Magnetic moments of La4AgFeO8 (Cmmm)

The starting structure is that of LiLa4NiO8 (Cmmm), with Ni replaced by Fe, and Li replaced by Ag.

Method
VASP relaxed the atoms and the lattice in PBE+U, with PBE PAW potentials (O, Fe_pv, Ag, La), a 520 eV cutoff, Gaussian smearing of 0.05 eV, U = 5.3 eV on Fe d and 4×3×3 k-points along the computed cell's own vectors. r2SCAN was run once at that geometry, with no U, from the same starting spins. The spins are collinear and spin–orbit coupling is left out, so no moment has an orbital part. An atom's moment is the part within a sphere round it, so the atoms' moments needn't add up to the cell's. In a test, such moments on V to Ni lay typically 0.2 to 0.4 μB from measured ordered moments. In a test, a search of spin orders like the one below ended with antiparallel spins for three in four known antiferromagnets, and with parallel ones for seven in eight ferromagnets.

Computing times, on virtual CPUs of a shared server
Method | k-points | Work | Runs | Total CPU time
PBE+U (VASP) | 4×3×3 | 1 cell of 28 atoms, relaxed | 11 | 12 h
r2SCAN (VASP) | 4×3×3 | 1 cell of 28 atoms, fixed geometry | 1 | 3.7 h
A total includes any relaxation, mostly from another method's geometry, and further runs for band edges, spin states, other properties or references, whose cells and meshes can differ.

A machine-learned potential finds that the relaxed structure, once disturbed, distorts and gains about 106 meV per atom or more. The PBE+U formation energy is against the pure elements, each relaxed by the same method but with no U on Fe. It includes the fitted corrections of Wang et al. (2021) that the Materials Project uses: −0.687 eV for each O and −2.256 eV for each Fe. In a test on known compounds, such values lay typically 0.05 eV per atom from measured enthalpies, and over 0.18 in one case of ten. It doesn't show whether the crystal is stable against other compounds.

Structure
The crystal is orthorhombic (Cmmm). Its 28-atom cell in JSON:
{"lattice_angstrom": [[-2.8577, 6.2808, 0.0], [-5.7155, 0.0, -5.915], [-5.7155, 0.0, 5.915]], "species": ["O", "O", "O", "O", "O", "O", "O", "O", "O", "O", "O", "O", "O", "O", "O", "O", "Fe", "Fe", "Ag", "Ag", "La", "La", "La", "La", "La", "La", "La", "La"], "fractional": [[0.3613, 0.6597, 0.1597], [0.6071, 0.8482, 0.8482], [0.3929, 0.6518, 0.6518], [0.6387, 0.3403, 0.8403], [0.0, 0.4834, 0.7567], [0.0, 0.5166, 0.2433], [0.0, 0.7433, 0.0166], [0.0, 0.2567, 0.9834], [0.3613, 0.1597, 0.6597], [0.6071, 0.3482, 0.3482], [0.3929, 0.1518, 0.1518], [0.6387, 0.8403, 0.3403], [0.0, 0.9834, 0.2567], [0.0, 0.0166, 0.7433], [0.0, 0.2433, 0.5166], [0.0, 0.7567, 0.4834], [0.0, 0.75, 0.25], [0.0, 0.25, 0.75], [0.0, 0.75, 0.75], [0.0, 0.25, 0.25], [0.724, 0.569, 0.069], [0.276, 0.431, 0.931], [0.2686, 0.9329, 0.9329], [0.7314, 0.5671, 0.5671], [0.724, 0.069, 0.569], [0.276, 0.931, 0.431], [0.2686, 0.4329, 0.4329], [0.7314, 0.0671, 0.0671]]}

Spin moments in μB, in the same order of atoms:
PBE+U: 0.06 0.00 0.00 −0.06 −0.08 0.08 0.08 −0.08 −0.06 0.00 0.00 0.06 0.08 −0.08 −0.08 0.08 4.17 −4.17 0.00 0.00 0.01 −0.01 0.00 0.00 −0.01 0.01 0.00 0.00
r2SCAN: 0.08 0.00 0.00 −0.08 −0.11 0.11 0.11 −0.11 −0.08 0.00 0.00 0.08 0.11 −0.11 −0.11 0.11 3.99 −3.99 0.00 0.00 0.01 −0.01 0.00 0.00 −0.01 0.01 0.00 0.00

Results
Property | Method and value
Net spin moment of the 28-atom cell | PBE+U gives 0.00 μB, r2SCAN gives 0.01 μB
Formation energy | PBE+U gives −2.867 eV/atom
Volume | PBE+U gives 15.17 Å³ per atom

In PBE+U the state given has antiparallel spins that cancel, and a gap at the computed k-points. Its spins started with sizes of 5 μB on Fe. The cell was doubled to hold this order. The crystal was first relaxed from a start with parallel spins, and two other patterns of signs were then tried at that geometry. The lower lay 41 meV per atom of Fe below the first state, so it was relaxed in its turn and is the one given. The first had parallel spins, with a net moment of 9.92 μB for this cell. An order that wasn't tried may lie lower. The relaxation kept the symmetry of the atoms and their starting spins. Any distortions of under 0.02 Å were then averaged out.